Relaxed structures: Ga5Al2As5Sb2

A uniaxial stress strained Ga5Al2As5Sb2 along [0001]. Positive strain is tensile. Indices refer to the conventional cell of the ordered crystal (R3m). The atoms and the rest of the lattice relaxed, so that the only stress is the imposed one.

Ga5Al2As5Sb2 (R3m), relaxed in PBEsol (VASP):
{"group": "R3m", "cell": {"a": 4.105, "c": 70.446}, "sites": [["Al", "3a", 0, 0, 0.7132], ["Al", "3a", 0, 0, 0.8573], ["As", "3a", 0, 0, 0.1097], ["As", "3a", 0, 0, 0.2475], ["As", "3a", 0, 0, 0.5349], ["As", "3a", 0, 0, 0.6783], ["As", "3a", 0, 0, 0.8223], ["Ga", "3a", 0, 0, 0.0006], ["Ga", "3a", 0, 0, 0.1446], ["Ga", "3a", 0, 0, 0.2822], ["Ga", "3a", 0, 0, 0.4321], ["Ga", "3a", 0, 0, 0.5698], ["Sb", "3a", 0, 0, 0.3946], ["Sb", "3a", 0, 0, 0.9631]]}

Ga5Al2As5Sb2 (R3m), relaxed in SG4 (VASP):
{"group": "R3m", "cell": {"a": 4.095, "c": 70.31}, "sites": [["Al", "3a", 0, 0, 0.1428], ["Al", "3a", 0, 0, 0.2868], ["As", "3a", 0, 0, 0.1777], ["As", "3a", 0, 0, 0.3217], ["As", "3a", 0, 0, 0.4652], ["As", "3a", 0, 0, 0.7525], ["As", "3a", 0, 0, 0.8903], ["Ga", "3a", 0, 0, 0.4302], ["Ga", "3a", 0, 0, 0.5679], ["Ga", "3a", 0, 0, 0.7179], ["Ga", "3a", 0, 0, 0.8554], ["Ga", "3a", 0, 0, 0.9994], ["Sb", "3a", 0, 0, 0.0369], ["Sb", "3a", 0, 0, 0.6054]]}

Ga5Al2As5Sb2 (R3m), +1.5% uniaxial strain along [0001], relaxed in r2SCAN (VASP):
{"group": "R3m", "cell": {"a": 4.099, "c": 71.573}, "sites": [["Al", "3a", 0, 0, 0.7131], ["Al", "3a", 0, 0, 0.8572], ["As", "3a", 0, 0, 0.1099], ["As", "3a", 0, 0, 0.2477], ["As", "3a", 0, 0, 0.535], ["As", "3a", 0, 0, 0.6785], ["As", "3a", 0, 0, 0.8225], ["Ga", "3a", 0, 0, 0.0004], ["Ga", "3a", 0, 0, 0.1445], ["Ga", "3a", 0, 0, 0.2821], ["Ga", "3a", 0, 0, 0.4319], ["Ga", "3a", 0, 0, 0.5697], ["Sb", "3a", 0, 0, 0.3946], ["Sb", "3a", 0, 0, 0.963]]}

Ga5Al2As5Sb2 (R3m), +1.5% uniaxial strain along [0001], relaxed in PBEsol (VASP):
{"group": "R3m", "cell": {"a": 4.093, "c": 71.503}, "sites": [["Al", "3a", 0, 0, 0.1429], ["Al", "3a", 0, 0, 0.2869], ["As", "3a", 0, 0, 0.1776], ["As", "3a", 0, 0, 0.3216], ["As", "3a", 0, 0, 0.465], ["As", "3a", 0, 0, 0.7523], ["As", "3a", 0, 0, 0.8902], ["Ga", "3a", 0, 0, 0.4303], ["Ga", "3a", 0, 0, 0.5681], ["Ga", "3a", 0, 0, 0.7179], ["Ga", "3a", 0, 0, 0.8556], ["Ga", "3a", 0, 0, 0.9996], ["Sb", "3a", 0, 0, 0.0368], ["Sb", "3a", 0, 0, 0.6053]]}

Ga5Al2As5Sb2 (R3m), +1.5% uniaxial strain along [0001], relaxed in SG4 (VASP):
{"group": "R3m", "cell": {"a": 4.083, "c": 71.364}, "sites": [["Al", "3a", 0, 0, 0.713], ["Al", "3a", 0, 0, 0.8571], ["As", "3a", 0, 0, 0.1099], ["As", "3a", 0, 0, 0.2476], ["As", "3a", 0, 0, 0.535], ["As", "3a", 0, 0, 0.6784], ["As", "3a", 0, 0, 0.8224], ["Ga", "3a", 0, 0, 0.0005], ["Ga", "3a", 0, 0, 0.1445], ["Ga", "3a", 0, 0, 0.282], ["Ga", "3a", 0, 0, 0.432], ["Ga", "3a", 0, 0, 0.5697], ["Sb", "3a", 0, 0, 0.3947], ["Sb", "3a", 0, 0, 0.9632]]}

Ga5Al2As5Sb2 (R3m), +3% uniaxial strain along [0001], relaxed in r2SCAN (VASP):
{"group": "R3m", "cell": {"a": 4.089, "c": 72.631}, "sites": [["Al", "3a", 0, 0, 0.1429], ["Al", "3a", 0, 0, 0.2869], ["As", "3a", 0, 0, 0.1774], ["As", "3a", 0, 0, 0.3214], ["As", "3a", 0, 0, 0.465], ["As", "3a", 0, 0, 0.7523], ["As", "3a", 0, 0, 0.8901], ["Ga", "3a", 0, 0, 0.4304], ["Ga", "3a", 0, 0, 0.5682], ["Ga", "3a", 0, 0, 0.718], ["Ga", "3a", 0, 0, 0.8556], ["Ga", "3a", 0, 0, 0.9996], ["Sb", "3a", 0, 0, 0.0369], ["Sb", "3a", 0, 0, 0.6053]]}

Ga5Al2As5Sb2 (R3m), +3% uniaxial strain along [0001], relaxed in PBEsol (VASP):
{"group": "R3m", "cell": {"a": 4.082, "c": 72.56}, "sites": [["Al", "3a", 0, 0, 0.713], ["Al", "3a", 0, 0, 0.857], ["As", "3a", 0, 0, 0.1099], ["As", "3a", 0, 0, 0.2477], ["As", "3a", 0, 0, 0.5351], ["As", "3a", 0, 0, 0.6785], ["As", "3a", 0, 0, 0.8225], ["Ga", "3a", 0, 0, 0.0004], ["Ga", "3a", 0, 0, 0.1443], ["Ga", "3a", 0, 0, 0.2819], ["Ga", "3a", 0, 0, 0.4319], ["Ga", "3a", 0, 0, 0.5696], ["Sb", "3a", 0, 0, 0.3948], ["Sb", "3a", 0, 0, 0.9632]]}

Ga5Al2As5Sb2 (R3m), +3% uniaxial strain along [0001], relaxed in SG4 (VASP):
{"group": "R3m", "cell": {"a": 4.071, "c": 72.419}, "sites": [["Al", "3a", 0, 0, 0.713], ["Al", "3a", 0, 0, 0.857], ["As", "3a", 0, 0, 0.11], ["As", "3a", 0, 0, 0.2477], ["As", "3a", 0, 0, 0.5351], ["As", "3a", 0, 0, 0.6785], ["As", "3a", 0, 0, 0.8225], ["Ga", "3a", 0, 0, 0.0004], ["Ga", "3a", 0, 0, 0.1444], ["Ga", "3a", 0, 0, 0.2819], ["Ga", "3a", 0, 0, 0.4319], ["Ga", "3a", 0, 0, 0.5696], ["Sb", "3a", 0, 0, 0.3948], ["Sb", "3a", 0, 0, 0.9633]]}

Ga5Al2As5Sb2 (R3m), +4.5% uniaxial strain along [0001], relaxed in r2SCAN (VASP):
{"group": "R3m", "cell": {"a": 4.08, "c": 73.689}, "sites": [["Al", "3a", 0, 0, 0.143], ["Al", "3a", 0, 0, 0.287], ["As", "3a", 0, 0, 0.1773], ["As", "3a", 0, 0, 0.3213], ["As", "3a", 0, 0, 0.4649], ["As", "3a", 0, 0, 0.7522], ["As", "3a", 0, 0, 0.89], ["Ga", "3a", 0, 0, 0.4305], ["Ga", "3a", 0, 0, 0.5682], ["Ga", "3a", 0, 0, 0.7181], ["Ga", "3a", 0, 0, 0.8557], ["Ga", "3a", 0, 0, 0.9997], ["Sb", "3a", 0, 0, 0.0368], ["Sb", "3a", 0, 0, 0.6053]]}

Ga5Al2As5Sb2 (R3m), +4.5% uniaxial strain along [0001], relaxed in PBEsol (VASP):
{"group": "R3m", "cell": {"a": 4.072, "c": 73.616}, "sites": [["Al", "3a", 0, 0, 0.143], ["Al", "3a", 0, 0, 0.2871], ["As", "3a", 0, 0, 0.1774], ["As", "3a", 0, 0, 0.3214], ["As", "3a", 0, 0, 0.4648], ["As", "3a", 0, 0, 0.7522], ["As", "3a", 0, 0, 0.89], ["Ga", "3a", 0, 0, 0.4304], ["Ga", "3a", 0, 0, 0.5682], ["Ga", "3a", 0, 0, 0.7182], ["Ga", "3a", 0, 0, 0.8557], ["Ga", "3a", 0, 0, 0.9997], ["Sb", "3a", 0, 0, 0.0367], ["Sb", "3a", 0, 0, 0.6052]]}

Ga5Al2As5Sb2 (R3m), +4.5% uniaxial strain along [0001], relaxed in SG4 (VASP):
{"group": "R3m", "cell": {"a": 4.061, "c": 73.474}, "sites": [["Al", "3a", 0, 0, 0.1431], ["Al", "3a", 0, 0, 0.2871], ["As", "3a", 0, 0, 0.1774], ["As", "3a", 0, 0, 0.3214], ["As", "3a", 0, 0, 0.4648], ["As", "3a", 0, 0, 0.7522], ["As", "3a", 0, 0, 0.89], ["Ga", "3a", 0, 0, 0.4305], ["Ga", "3a", 0, 0, 0.5682], ["Ga", "3a", 0, 0, 0.7182], ["Ga", "3a", 0, 0, 0.8557], ["Ga", "3a", 0, 0, 0.9997], ["Sb", "3a", 0, 0, 0.0367], ["Sb", "3a", 0, 0, 0.6051]]}

Ga5Al2As5Sb2 (R3m), +4.5% uniaxial strain along [0001], other dimensions held, relaxed in r2SCAN (VASP):
{"group": "R3m", "cell": {"a": 4.11, "c": 73.689}, "sites": [["Al", "3a", 0, 0, 0.143], ["Al", "3a", 0, 0, 0.2869], ["As", "3a", 0, 0, 0.1774], ["As", "3a", 0, 0, 0.3213], ["As", "3a", 0, 0, 0.4649], ["As", "3a", 0, 0, 0.7522], ["As", "3a", 0, 0, 0.89], ["Ga", "3a", 0, 0, 0.4304], ["Ga", "3a", 0, 0, 0.5682], ["Ga", "3a", 0, 0, 0.7181], ["Ga", "3a", 0, 0, 0.8556], ["Ga", "3a", 0, 0, 0.9996], ["Sb", "3a", 0, 0, 0.0369], ["Sb", "3a", 0, 0, 0.6054]]}

Ga5Al2As5Sb2 (R3m), +4.5% uniaxial strain along [0001], other dimensions held, relaxed in PBEsol (VASP):
{"group": "R3m", "cell": {"a": 4.105, "c": 73.616}, "sites": [["Al", "3a", 0, 0, 0.143], ["Al", "3a", 0, 0, 0.287], ["As", "3a", 0, 0, 0.1775], ["As", "3a", 0, 0, 0.3214], ["As", "3a", 0, 0, 0.4648], ["As", "3a", 0, 0, 0.7522], ["As", "3a", 0, 0, 0.8901], ["Ga", "3a", 0, 0, 0.4304], ["Ga", "3a", 0, 0, 0.5682], ["Ga", "3a", 0, 0, 0.7181], ["Ga", "3a", 0, 0, 0.8557], ["Ga", "3a", 0, 0, 0.9996], ["Sb", "3a", 0, 0, 0.0368], ["Sb", "3a", 0, 0, 0.6053]]}

Ga5Al2As5Sb2 (R3m), +4.5% uniaxial strain along [0001], other dimensions held, relaxed in SG4 (VASP):
{"group": "R3m", "cell": {"a": 4.095, "c": 73.474}, "sites": [["Al", "3a", 0, 0, 0.713], ["Al", "3a", 0, 0, 0.857], ["As", "3a", 0, 0, 0.11], ["As", "3a", 0, 0, 0.2478], ["As", "3a", 0, 0, 0.5351], ["As", "3a", 0, 0, 0.6786], ["As", "3a", 0, 0, 0.8226], ["Ga", "3a", 0, 0, 0.0004], ["Ga", "3a", 0, 0, 0.1443], ["Ga", "3a", 0, 0, 0.2819], ["Ga", "3a", 0, 0, 0.4318], ["Ga", "3a", 0, 0, 0.5696], ["Sb", "3a", 0, 0, 0.3948], ["Sb", "3a", 0, 0, 0.9633]]}
